Relaxed structures: MgLiN

One point defect at a time was put into strained MgLiN: Li interstitial; H interstitial; F interstitial. The perfect cell has 24 atoms. Its lattice was held, and the atoms relaxed.

MgLiN (Imm2), under -2.4% of biaxial strain in the (110) plane, relaxed in PBE (VASP):
{"group": "Imm2", "cell": {"a": 3.45, "b": 3.577, "c": 4.879}, "sites": [["Li", "2a", 0, 0, 0.9988], ["Mg", "2a", 0, 0, 0.4989], ["N", "2b", 0, 0.5, 0.2524]]}

A neutral Li interstitial in MgLiN (Imm2), under -2.4% of biaxial strain in the (110) plane, 24-atom cell, relaxed in PBE (VASP):
25
Lattice="0 -6.9004 0 -4.8793 3.4502 3.5772 -4.8793 3.4502 -3.5772" pbc="T T T"
Mg -4.948 1.725 -1.899
Mg -4.894 -1.725 -1.783
N -3.649 -3.489 -1.736
Li -7.29 -1.725 -1.728
N -3.649 0.038 -1.736
Li -7.364 1.725 -1.733
N -1.277 -5.175 0
Li -4.923 -3.364 0
Mg -2.37 -3.342 0
N -6.098 -1.725 0
N -1.186 -1.725 0
Li -4.923 -0.087 0
Mg -2.37 -0.108 0
Mg -7.315 -0.003 0
Li -9.724 0.059 0
N -6.004 1.725 0
Li -3.713 1.725 0
Li -9.724 3.391 0
Mg -7.315 3.453 0
N -3.649 -3.489 1.736
Li -7.29 -1.725 1.728
N -3.649 0.038 1.736
Li -7.364 1.725 1.733
Mg -4.894 -1.725 1.783
Mg -4.948 1.725 1.899

A neutral H interstitial in MgLiN (Imm2), under -2.4% of biaxial strain in the (110) plane, 24-atom cell, spin-polarized, relaxed in PBE (VASP):
25
Lattice="0 -6.9004 0 -4.8793 3.4502 3.5772 -4.8793 3.4502 -3.5772" pbc="T T T"
N -3.648 -3.429 -1.817
Mg -4.89 -1.725 -1.779
N -3.648 -0.021 -1.817
Li -7.33 1.725 -1.773
Mg -4.88 1.725 -1.787
Li -2.47 1.725 -1.743
N -1.172 -5.175 0
Mg -2.448 -3.451 0
N -6.078 -1.725 0
N -1.209 -1.725 0
Li -9.757 0.008 0
Mg -7.319 -0.018 0
Li -4.863 0.037 0
Mg -2.448 0.001 0
N -6.129 1.725 0
H -3.679 1.725 0
Li -9.757 3.442 0
Li -4.863 3.414 0
Mg -7.319 3.468 0
Li -2.47 1.725 1.743
N -3.648 -3.429 1.817
Mg -4.89 -1.725 1.779
N -3.648 -0.021 1.817
Li -7.33 1.725 1.773
Mg -4.88 1.725 1.787

A neutral F interstitial in MgLiN (Imm2), under -2.4% of biaxial strain in the (110) plane, 24-atom cell, relaxed in PBE (VASP):
25
Lattice="0 -6.9004 0 -4.8793 3.4502 3.5772 -4.8793 3.4502 -3.5772" pbc="T T T"
N -3.649 -3.4 -1.856
N -3.649 -0.05 -1.856
Mg -4.881 -1.725 -1.791
Li -7.334 1.725 -1.757
Mg -4.873 1.725 -1.775
Li -2.464 1.725 -1.757
N -1.117 -5.175 0
Mg -2.456 -3.463 0
N -6.078 -1.725 0
N -1.212 -1.725 0
Li -9.745 0.015 0
Mg -7.332 -0.01 0
Li -4.871 0.031 0
Mg -2.456 0.012 0
N -6.189 1.725 0
F -3.665 1.725 0
Li -9.745 3.435 0
Li -4.871 3.42 0
Mg -7.332 3.46 0
Mg -4.881 -1.725 1.791
Li -7.334 1.725 1.757
Mg -4.873 1.725 1.775
Li -2.464 1.725 1.757
N -3.649 -3.4 1.856
N -3.649 -0.05 1.856
